Relaxed structures: MnCo3Ga4

In MnCo3Ga4, one Co atom in 12 (8-fold site) was replaced by Ni or Pd. All runs used one cell of 32 atoms, in which the atoms and the lattice relaxed.

Ni substituting for Co (8-fold site) in MnCo3Ga4 (P4/mmm), 1 in 12, spin-polarized, relaxed in PBEsol:
{"group": "I4/mmm", "cell": {"a": 5.564, "c": 24.405}, "sites": [["Co", "2b", 0, 0, 0.5], ["Co", "4c", 0, 0.5, 0], ["Co", "4e", 0, 0, 0.1204], ["Co", "4e", 0, 0, 0.3783], ["Co", "8g", 0, 0.5, 0.1204], ["Ga", "16m", 0.2486, 0.2486, 0.439], ["Ga", "16m", 0.2493, 0.2493, 0.1819], ["Mn", "4d", 0, 0.5, 0.25], ["Mn", "4e", 0, 0, 0.2505], ["Ni", "2a", 0, 0, 0]]}

Ni substituting for Co (8-fold site) in MnCo3Ga4 (P4/mmm), 1 in 12, spin-polarized, relaxed in r2SCAN (doubtful):
{"group": "I4/mmm", "cell": {"a": 5.772, "c": 23.516}, "sites": [["Co", "2b", 0, 0, 0.5], ["Co", "4c", 0, 0.5, 0], ["Co", "4e", 0, 0, 0.119], ["Co", "4e", 0, 0, 0.3782], ["Co", "8g", 0, 0.5, 0.1199], ["Ga", "16m", 0.2475, 0.2475, 0.4395], ["Ga", "16m", 0.2485, 0.2485, 0.1792], ["Mn", "4d", 0, 0.5, 0.25], ["Mn", "4e", 0, 0, 0.2506], ["Ni", "2a", 0, 0, 0]]}

Pd substituting for Co (8-fold site) in MnCo3Ga4 (P4/mmm), 1 in 12, spin-polarized, relaxed in PBEsol:
{"group": "I4/mmm", "cell": {"a": 5.585, "c": 24.545}, "sites": [["Co", "2b", 0, 0, 0.5], ["Co", "4c", 0, 0.5, 0], ["Co", "4e", 0, 0, 0.1198], ["Co", "4e", 0, 0, 0.3746], ["Co", "8g", 0, 0.5, 0.1216], ["Ga", "16m", 0.2425, 0.2425, 0.437], ["Ga", "16m", 0.2467, 0.2467, 0.1826], ["Mn", "4d", 0, 0.5, 0.25], ["Mn", "4e", 0, 0, 0.2514], ["Pd", "2a", 0, 0, 0]]}

Pd substituting for Co (8-fold site) in MnCo3Ga4 (P4/mmm), 1 in 12, spin-polarized, relaxed in r2SCAN (doubtful):
{"group": "I4/mmm", "cell": {"a": 5.805, "c": 23.598}, "sites": [["Co", "2b", 0, 0, 0.5], ["Co", "4c", 0, 0.5, 0], ["Co", "4e", 0, 0, 0.1199], ["Co", "4e", 0, 0, 0.3755], ["Co", "8g", 0, 0.5, 0.1208], ["Ga", "16m", 0.242, 0.242, 0.4378], ["Ga", "16m", 0.2471, 0.2471, 0.1798], ["Mn", "4d", 0, 0.5, 0.25], ["Mn", "4e", 0, 0, 0.2509], ["Pd", "2a", 0, 0, 0]]}
